Relaxed structures: InGaAl2P3As

In InGaAl2P3As, every P atom was replaced by N or Sb. Each began in the structure of InGaAl2P3As, and the atoms and the lattice relaxed within its symmetry.

InGaAl2P3As (Cm), relaxed in BEEF-vdW (VASP):
{"group": "Cm", "cell": {"a": 8.037, "b": 8.053, "c": 6.929, "beta": 125.28}, "sites": [["Al", "4b", 0.2472, 0.2568, 0.4954], ["As", "2a", 0.3819, 0, 0.7366], ["Ga", "2a", 0.2588, 0.5, 0.0055], ["In", "2a", 0.2463, 0, 0.0039], ["P", "2a", 0.3554, 0.5, 0.7373], ["P", "4b", 0.3817, 0.2632, 0.2629]]}

InGaAl2P3As (Cm), relaxed in LDA (SIESTA):
{"group": "Cm", "cell": {"a": 7.91, "b": 7.919, "c": 6.812, "beta": 125.34}, "sites": [["Al", "4b", 0.2527, 0.2439, 0.5043], ["As", "2a", 0.1173, 0.5, 0.2615], ["Ga", "2a", 0.2415, 0, 0.9948], ["In", "2a", 0.2535, 0.5, 0.9962], ["P", "2a", 0.1433, 0, 0.2605], ["P", "4b", 0.1195, 0.237, 0.7391]]}

InGaAl2N3As (Cm), relaxed in r2SCAN (our DFT code):
{"group": "Cm", "cell": {"a": 6.855, "b": 7.039, "c": 5.755, "beta": 125.09}, "sites": [["Al", "4b", 0.2653, 0.2152, 0.5276], ["As", "2a", 0.1175, 0.5, 0.2679], ["Ga", "2a", 0.2054, 0, 0.9695], ["In", "2a", 0.2716, 0.5, 0.9726], ["N", "2a", 0.1579, 0, 0.2839], ["N", "4b", 0.1086, 0.2328, 0.7254]]}

InGaAl2N3As (Cm), relaxed in PBEsol (our DFT code):
{"group": "Cm", "cell": {"a": 6.87, "b": 7.056, "c": 5.73, "beta": 125.36}, "sites": [["Al", "4b", 0.2664, 0.2146, 0.529], ["As", "2a", 0.1174, 0.5, 0.2686], ["Ga", "2a", 0.2035, 0, 0.9681], ["In", "2a", 0.2713, 0.5, 0.972], ["N", "2a", 0.1574, 0, 0.2827], ["N", "4b", 0.1088, 0.2329, 0.7253]]}

InGaAl2N3As (Cm), relaxed in LDA (SIESTA):
{"group": "Cm", "cell": {"a": 6.825, "b": 7.013, "c": 5.703, "beta": 125.34}, "sites": [["Al", "4b", 0.234, 0.2852, 0.4716], ["As", "2a", 0.3819, 0, 0.7305], ["Ga", "2a", 0.2962, 0.5, 0.0314], ["In", "2a", 0.2289, 0, 0.028], ["N", "2a", 0.3426, 0.5, 0.7171], ["N", "4b", 0.3912, 0.267, 0.2749]]}

InGaAl2Sb3As (Cm), relaxed in r2SCAN (our DFT code):
{"group": "Cm", "cell": {"a": 8.702, "b": 8.684, "c": 7.485, "beta": 125.3}, "sites": [["Al", "4b", 0.246, 0.2637, 0.4906], ["As", "2a", 0.141, 0.5, 0.2587], ["Ga", "2a", 0.2431, 0.5, 0.0096], ["In", "2a", 0.266, 0, 0.0084], ["Sb", "2a", 0.1175, 0, 0.2591], ["Sb", "4b", 0.1202, 0.2617, 0.7415]]}

InGaAl2Sb3As (Cm), relaxed in PBEsol (our DFT code):
{"group": "Cm", "cell": {"a": 8.672, "b": 8.657, "c": 7.458, "beta": 125.31}, "sites": [["Al", "4b", 0.246, 0.2637, 0.4906], ["As", "2a", 0.1404, 0.5, 0.2579], ["Ga", "2a", 0.2432, 0.5, 0.0096], ["In", "2a", 0.2658, 0, 0.0084], ["Sb", "2a", 0.1176, 0, 0.2592], ["Sb", "4b", 0.1205, 0.2617, 0.7418]]}

InGaAl2Sb3As (Cm), relaxed in BEEF-vdW (VASP):
{"group": "Cm", "cell": {"a": 8.838, "b": 8.814, "c": 7.607, "beta": 125.28}, "sites": [["Al", "4b", 0.2462, 0.2637, 0.4908], ["As", "2a", 0.1413, 0.5, 0.2602], ["Ga", "2a", 0.2433, 0.5, 0.0096], ["In", "2a", 0.2653, 0, 0.0081], ["Sb", "2a", 0.1185, 0, 0.2607], ["Sb", "4b", 0.1196, 0.2616, 0.7399]]}

InGaAl2Sb3As (Cm), relaxed in LDA (SIESTA):
{"group": "Cm", "cell": {"a": 8.627, "b": 8.614, "c": 7.422, "beta": 125.32}, "sites": [["Al", "4b", 0.246, 0.2633, 0.4908], ["As", "2a", 0.1403, 0.5, 0.2581], ["Ga", "2a", 0.2432, 0.5, 0.0092], ["In", "2a", 0.2656, 0, 0.0084], ["Sb", "2a", 0.1178, 0, 0.2589], ["Sb", "4b", 0.1205, 0.2613, 0.742]]}
